Monoclinic NaLiH6Si4O12 from first principles

NaLiH6Si4O12 was derived from NaH3Si2O6 (Fdd2) by replacing 50% of the Na by Li in an ordered pattern.

The geometry is from r2SCAN (500 eV cutoff) under symmetry constraints. Single-point runs followed with the hybrid HSE06.

Computing times, on virtual CPUs of a shared AMD EPYC server
Method | k-points | One run
r2SCAN | 3×3×3 | 94 s on 2 CPUs
r2SCAN+D3(BJ) | 3×3×3 | 56 s on 2 CPUs
HSE06 | 2×2×2 | 62 s on 2 CPUs
DD-r2SCANH | 2×2×2 | 1.9 min on 2 CPUs
One run is the wall time to compute the 48-atom cell from scratch, at fixed geometry with those k-points, plus any analysis of its bands, orbitals and charges, which differs between methods. One run of DD-r2SCANH leaves out the run for its permittivity.

data_NaLiH6Si4O12
_symmetry_space_group_name_H-M 'Cc'
_symmetry_Int_Tables_number 9
_cell_length_a 7.028
_cell_length_b 18.179
_cell_length_c 8.517
_cell_angle_alpha 90
_cell_angle_beta 113.8
_cell_angle_gamma 90
loop_
_atom_site_label
_atom_site_fract_x
_atom_site_fract_y
_atom_site_fract_z
H1 0.4143 0.0152 0.5482
H2 0.3592 0.2404 0.4703
H3 0.1307 0.4828 0.0371
H4 0.0948 0.2572 0.0075
H5 0.255 0.0501 0.6727
H6 0.0683 0.2047 0.3088
O1 0.3738 0.5432 0.3528
O2 0.0187 0.2097 0.6406
O3 0.4637 0.4042 0.3052
O4 0.1473 0.6521 0.1842
O5 0.0224 0.4514 0.0432
O6 0.484 0.2092 0.4996
O7 0.2095 0.0227 0.088
O8 0.1089 0.2789 0.3956
O9 0.2989 0.1014 0.7279
O10 0.0571 0.1538 0.255
O11 0.3142 0.5597 0.0311
O12 0.2751 0.1887 0.9641
Na1 0.3841 0.1132 0.2855
Li1 0.0479 0.3574 0.2038
Si1 0.3532 0.6037 0.2084
Si2 0.1387 0.1475 0.7817
Si3 0.4789 0.467 0.4493
Si4 0.0207 0.7147 0.0394

Method | Band gap (eV) | Formation energy (eV/atom) | Volume per atom (Å³) | Mean static permittivity
r2SCAN | 5.86 | −2.185 | 10.37 | 5.3
HSE06 | 7.01 | n/a | n/a | n/a

In r2SCAN the valence edge is mainly O p. The hybrid DD-r2SCANH in a DFT program disagrees on the band gap, giving 9.73 eV.

At 0 K, r2SCAN finds no imaginary vibration at the zone centre.